Computed properties of NbAl5N6 (C2/m)

This crystal was derived from NbMo5N6 (C2/m; itself made from MoN by substitution) by replacing Mo by Al.

The geometry is from PBEsol (VASP, 520 eV cutoff) under symmetry constraints. Values from the machine-learned potential MACE-MPA-0 follow a separate relaxation.

Computing times, on virtual CPUs of a shared server
Method | k-points | One run
PBEsol (VASP) | 10×10×5 | 2.3 min on 2 CPUs
MACE-MPA-0 | n/a | under 1 s on 1 CPU
One run is the wall time to compute the 12-atom cell from scratch, at fixed geometry with those k-points, plus any analysis of its bands, orbitals and charges, which differs between methods.

The density of states is a broadened average over interpolated bands, and can be 20% or more from the value at the Fermi level itself.

Property | Method and value
Formation energy (eV/atom) | PBEsol gives −1.082, MACE-MPA-0 gives −0.983
Volume per atom (Å³) | PBEsol gives 9.01, MACE-MPA-0 gives 9.10
Bulk modulus (GPa) | MACE-MPA-0 gives 249
Density of states within 0.4 eV of E_F (states/eV per atom) | PBEsol gives 0.19

It has no band gap in PBEsol, and the states at the Fermi level are mainly Nb d and N p.

At 0 K, MACE-MPA-0 finds no imaginary vibration in a supercell of 24 atoms.

The crystal is monoclinic (C2/m). Its primitive cell in POSCAR format:
NbAl5N6
1.0
0 -2.838 0
2.1071 1.419 5.2673
-7.0264 0 0.5136
N Nb Al
6 1 5
Direct
0.3499 0.6998 0.9744
0.6501 0.3002 0.0256
0.6979 0.3957 0.6391
0.971 0.942 0.681
0.029 0.058 0.319
0.3021 0.6043 0.3609
0 0 0
0.827 0.6541 0.1675
0.3332 0.6665 0.6612
0.173 0.3459 0.8325
0.6668 0.3335 0.3388
0.5 0 0.5